Relaxed structures: Fe3B4

In Fe3B4, one B atom in 20 (9-fold site) was replaced by C, S or Ga. All runs used one cell of 35 atoms, in which the atoms and the lattice relaxed.

Fe3B4 (Immm), spin-polarized, relaxed in r2SCAN:
{"group": "Immm", "cell": {"a": 2.902, "b": 2.929, "c": 12.749}, "sites": [["B", "4i", 0, 0, 0.4329], ["B", "4j", 0, 0.5, 0.3547], ["Fe", "2a", 0, 0, 0], ["Fe", "4j", 0, 0.5, 0.1848]]}

Fe3B4 (started in Immm), spin-polarized, relaxed in HSE06 (doubtful):
{"group": "C2/m", "cell": {"a": 4.302, "b": 12.88, "c": 2.963, "beta": 133.49}, "sites": [["B", "4g", 0, 0.4323, 0], ["B", "4h", 0, 0.365, 0.5], ["Fe", "2a", 0, 0, 0], ["Fe", "4h", 0, 0.1902, 0.5]]}

C substituting for B (9-fold site) in Fe3B4 (Immm), 1 in 20, spin-polarized, relaxed in r2SCAN:
35
Lattice="5.8559 -2.9092 0 2.9296 5.8213 0 4.3928 1.4561 6.3571" pbc="T T T"
Fe 2.928 0.001 0.012
Fe 5.854 0 0.008
Fe 8.788 2.913 0.008
B 7.321 1.457 0.839
B 4.405 -1.453 0.852
B 1.452 1.454 0.852
B 4.392 1.554 0.903
B 4.394 4.269 0.903
B 4.386 0.022 1.835
B 7.288 0.005 1.848
B 7.354 2.909 1.848
B 4.4 5.801 1.835
C 4.393 2.911 1.876
Fe 5.856 -1.454 2.358
Fe 8.767 1.436 2.355
Fe 2.908 1.476 2.352
Fe 5.875 1.478 2.355
Fe 5.878 4.346 2.352
Fe 7.311 0.014 4.013
Fe 4.393 2.911 3.973
Fe 7.332 2.9 4.013
Fe 10.246 2.91 3.998
Fe 7.326 5.825 3.998
B 8.781 -1.448 4.496
B 5.853 1.443 4.531
B 8.789 1.471 4.531
B 5.861 4.362 4.496
B 8.786 4.367 4.516
B 8.806 0.01 5.496
B 5.836 2.904 5.496
B 8.793 2.928 5.534
B 11.714 2.913 5.485
B 8.779 5.806 5.534
Fe 7.259 4.363 6.285
Fe 10.312 4.371 6.285

C substituting for B (9-fold site) in Fe3B4 (Immm), 1 in 20, spin-polarized, relaxed in PBEsol:
35
Lattice="5.7335 -2.9184 0 2.8732 5.8496 0 4.3033 1.4656 6.2549" pbc="T T T"
Fe 0.081 -0.005 0.013
Fe 2.868 0.003 0.027
Fe 5.656 0.01 0.013
B 4.317 -1.435 0.848
B 1.419 1.44 0.848
B 7.171 1.468 0.821
B 4.298 1.603 0.895
B 4.311 4.252 0.895
B 4.297 0.048 1.825
B 7.119 0.006 1.812
B 7.224 2.93 1.812
B 4.312 5.807 1.825
C 4.305 2.927 1.928
Fe 5.735 -1.457 2.314
Fe 8.573 1.42 2.313
Fe 2.832 1.498 2.312
Fe 5.77 1.516 2.313
Fe 5.777 4.357 2.312
Fe 4.305 2.927 3.904
Fe 10.024 2.913 3.934
Fe 7.192 5.873 3.934
Fe 7.139 0.03 3.952
Fe 7.203 2.906 3.952
B 8.597 -1.448 4.4
B 5.732 1.455 4.447
B 8.611 1.481 4.447
B 5.745 4.384 4.4
B 8.608 4.393 4.404
B 8.618 0.016 5.391
B 5.725 2.92 5.391
B 11.475 2.934 5.367
B 8.607 2.971 5.451
B 8.609 5.815 5.451
Fe 6.963 4.377 6.192
Fe 10.253 4.409 6.192

C substituting for B (9-fold site) in Fe3B4 (Immm), 1 in 20, spin-polarized, relaxed in HSE06 (doubtful):
35
Lattice="6.2896 -2.9404 0 3.1474 5.8854 0 4.7185 1.4725 6.4195" pbc="T T T"
Fe 3.145 0.001 0.01
Fe 6.294 0.003 0.001
Fe 9.434 2.944 0.001
B 4.725 -1.445 0.867
B 1.565 1.447 0.867
B 4.718 1.542 0.892
B 7.864 1.473 0.869
B 4.72 4.345 0.892
B 7.845 -0.01 1.731
C 4.719 2.944 1.693
B 7.883 2.956 1.731
B 4.723 0.038 1.751
B 4.715 5.849 1.751
Fe 6.29 -1.469 2.439
Fe 3.118 1.475 2.445
Fe 6.306 1.477 2.449
Fe 9.422 1.47 2.449
Fe 6.32 4.412 2.445
Fe 4.719 2.944 3.938
Fe 7.86 0.002 3.99
Fe 7.868 2.944 3.99
Fe 11.003 2.949 3.985
Fe 7.872 5.884 3.985
B 9.446 -1.469 4.672
B 6.292 1.46 4.693
B 9.436 1.487 4.693
B 6.282 4.416 4.672
B 9.438 4.416 4.686
B 9.45 0.007 5.541
B 6.278 2.94 5.541
B 12.582 2.946 5.544
B 9.437 2.957 5.566
B 9.438 5.876 5.566
Fe 7.838 4.409 6.392
Fe 11.037 4.424 6.392

S substituting for B (9-fold site) in Fe3B4 (Immm), 1 in 20, spin-polarized, relaxed in r2SCAN:
35
Lattice="5.9355 -2.979 0 2.9623 5.9469 0 4.4489 1.484 6.3748" pbc="T T T"
B 4.46 1.387 0.835
B 7.416 1.482 0.845
B 4.436 4.555 0.835
B 4.45 -1.504 0.853
B 1.484 1.5 0.853
B 4.478 -0.022 1.84
B 7.425 -0.014 1.837
B 7.406 2.977 1.837
B 4.417 5.965 1.84
S 4.448 2.971 1.982
Fe 5.934 -1.492 2.374
Fe 2.931 1.376 2.367
Fe 5.99 1.388 2.357
Fe 8.842 1.576 2.357
Fe 5.964 4.567 2.367
Fe 7.421 -0.022 4.011
Fe 7.41 2.986 4.011
Fe 10.364 2.972 4.024
Fe 7.429 5.938 4.024
Fe 4.448 2.971 4.073
B 8.901 -1.501 4.538
B 5.95 1.465 4.532
B 8.881 1.498 4.532
B 5.93 4.465 4.538
B 8.897 4.455 4.573
B 8.9 0.012 5.515
B 5.931 2.951 5.515
B 8.894 2.97 5.527
B 11.864 2.966 5.517
B 8.9 5.94 5.527
Fe 7.416 1.482 6.333
Fe 7.355 4.455 6.296
Fe 10.439 4.456 6.296
Fe 10.39 -1.458 6.367
Fe 10.376 1.442 6.367

S substituting for B (9-fold site) in Fe3B4 (Immm), 1 in 20, spin-polarized, relaxed in PBEsol:
35
Lattice="5.8002 -2.9542 0 2.9065 5.9207 0 4.3534 1.4833 6.2996" pbc="T T T"
Fe 0.078 0.049 0
Fe 5.725 -0.044 0
B 7.255 1.486 0.811
B 4.367 -1.455 0.851
B 4.36 1.444 0.862
B 1.436 1.46 0.851
B 4.349 4.481 0.862
B 7.266 -0.021 1.812
B 7.243 2.993 1.812
B 4.402 0.036 1.875
B 4.307 5.89 1.875
S 4.355 2.963 1.973
Fe 5.802 -1.475 2.343
Fe 2.807 1.37 2.342
Fe 5.944 1.433 2.344
Fe 8.565 1.538 2.344
Fe 5.902 4.555 2.342
Fe 7.241 -0.014 3.976
Fe 10.11 2.924 3.983
Fe 4.355 2.963 4.026
Fe 7.268 2.985 3.976
Fe 7.306 5.969 3.983
B 8.694 -1.488 4.431
B 5.815 4.459 4.431
B 5.845 1.467 4.478
B 8.664 1.504 4.478
B 8.708 4.446 4.472
B 8.689 0.015 5.427
B 5.82 2.956 5.427
B 11.608 2.969 5.393
B 8.695 2.997 5.484
B 8.721 5.896 5.484
Fe 10.429 4.442 6.188
Fe 6.987 4.451 6.188
Fe 7.255 1.486 6.269

S substituting for B (9-fold site) in Fe3B4 (Immm), 1 in 20, spin-polarized, relaxed in HSE06 (doubtful):
35
Lattice="6.4038 -2.9818 0 3.201 5.9623 0 4.8024 1.4903 6.4594" pbc="T T T"
Fe 3.202 0 0.011
B 4.812 1.414 0.828
B 4.792 4.548 0.828
B 4.804 -1.474 0.865
B 1.599 1.473 0.865
B 8.004 1.49 0.857
B 8.015 -0.022 1.71
B 7.993 3.002 1.71
B 4.847 0.017 1.762
B 4.758 5.944 1.762
S 4.802 2.981 1.881
Fe 6.404 -1.491 2.439
Fe 3.074 1.387 2.487
Fe 6.53 1.379 2.498
Fe 9.478 1.601 2.498
Fe 6.53 4.575 2.487
Fe 8.011 -0.006 4.001
Fe 7.997 2.986 4.001
Fe 11.182 2.984 4.009
Fe 8.028 5.958 4.009
Fe 4.802 2.981 4.142
B 9.624 -1.489 4.697
B 6.412 1.483 4.724
B 9.596 1.497 4.724
B 6.384 4.469 4.697
B 9.605 4.471 4.717
B 9.594 0.009 5.581
B 6.414 2.971 5.581
B 9.599 2.988 5.586
B 12.806 2.98 5.56
B 9.61 5.954 5.586
Fe 7.934 4.469 6.357
Fe 11.276 4.473 6.357
Fe 11.23 1.486 6.457
Fe 14.383 4.474 6.457

Ga substituting for B (9-fold site) in Fe3B4 (Immm), 1 in 20, spin-polarized, relaxed in r2SCAN:
35
Lattice="5.8508 -3.0001 0 2.93 6.009 0 4.3904 1.5045 6.4406" pbc="T T T"
B 4.399 1.334 0.796
B 4.383 4.679 0.796
B 4.366 -1.515 0.857
B 1.486 1.519 0.857
B 7.317 1.506 0.86
B 4.434 -0.028 1.843
B 4.348 6.041 1.843
B 7.41 -0.017 1.853
B 7.224 3.029 1.853
Ga 4.391 3.006 1.961
Fe 5.852 -1.498 2.385
Fe 2.879 1.326 2.397
Fe 5.93 1.319 2.389
Fe 8.703 1.694 2.389
Fe 5.904 4.687 2.397
Fe 7.35 -0.027 4.047
Fe 7.284 3.039 4.047
Fe 10.224 3.002 4.069
Fe 7.339 6.02 4.069
Fe 4.391 3.006 4.214
B 8.785 -1.507 4.611
B 5.873 1.503 4.574
B 8.76 1.51 4.574
B 5.848 4.52 4.611
B 8.782 4.511 4.621
B 8.762 0.015 5.59
B 5.871 2.997 5.59
B 8.761 2.996 5.56
B 11.707 3.011 5.587
B 8.803 6.025 5.56
Fe 4.394 1.525 6.431
Fe 7.317 1.506 6.377
Fe 10.239 1.488 6.431
Fe 7.291 4.52 6.386
Fe 10.273 4.502 6.386

Ga substituting for B (9-fold site) in Fe3B4 (Immm), 1 in 20, spin-polarized, relaxed in PBEsol:
35
Lattice="5.6323 -3.036 0 2.8102 6.0609 0 4.2213 1.5125 6.3634" pbc="T T T"
B 4.249 1.347 0.805
B 4.192 4.709 0.805
B 4.204 -1.531 0.86
B 1.426 1.526 0.86
B 7.036 1.51 0.851
B 4.292 -0.021 1.874
B 7.175 -0.034 1.863
Ga 4.22 3.028 1.944
B 6.897 3.055 1.863
B 4.148 6.078 1.874
Fe 5.631 -1.52 2.355
Fe 2.762 1.304 2.355
Fe 5.743 1.332 2.366
Fe 8.33 1.688 2.366
Fe 5.679 4.753 2.355
Fe 7.101 -0.072 3.997
Fe 9.834 3.009 4.039
Fe 6.972 3.092 3.997
Fe 7.049 6.073 4.039
Fe 4.22 3.028 4.179
B 8.459 -1.545 4.517
B 5.678 1.499 4.493
B 8.395 1.521 4.493
B 8.441 4.541 4.516
B 5.613 4.565 4.517
B 8.409 -0.007 5.515
B 5.664 3.027 5.515
B 8.413 3.022 5.485
B 11.258 3.023 5.508
B 8.47 6.059 5.485
Fe 7.036 1.51 6.289
Fe 9.929 4.501 6.285
Fe 6.954 4.58 6.285
Fe 9.874 -1.469 6.359
Fe 9.831 1.453 6.359

Ga substituting for B (9-fold site) in Fe3B4 (Immm), 1 in 20, spin-polarized, relaxed in HSE06 (doubtful):
35
Lattice="6.3043 -3.0161 0 3.1504 6.028 0 4.7274 1.506 6.5229" pbc="T T T"
B 4.738 1.349 0.79
B 4.716 4.677 0.79
B 4.705 -1.537 0.88
B 1.598 1.535 0.88
B 7.879 1.505 0.871
B 4.75 -0.033 1.726
B 7.929 -0.001 1.738
B 7.829 3.011 1.738
B 4.704 6.06 1.726
Ga 4.727 3.013 1.925
Fe 6.304 -1.509 2.466
Fe 3.063 1.406 2.524
Fe 6.396 1.383 2.507
Fe 9.363 1.628 2.507
Fe 6.391 4.62 2.524
Fe 7.889 -0.016 4.03
Fe 7.869 3.026 4.03
Fe 11.028 3 4.037
Fe 7.881 6.039 4.037
Fe 4.727 3.013 4.258
B 9.45 -1.51 4.78
B 6.313 1.517 4.762
B 9.445 1.493 4.762
B 6.308 4.52 4.78
B 9.454 4.519 4.763
B 9.451 3.003 5.611
B 12.607 3.011 5.638
B 9.458 6.035 5.611
B 9.421 -0.001 5.656
B 6.337 3.011 5.656
Fe 7.879 1.505 6.502
Fe 11.055 1.499 6.521
Fe 7.862 4.531 6.457
Fe 11.047 4.507 6.457
Fe 14.158 4.523 6.521
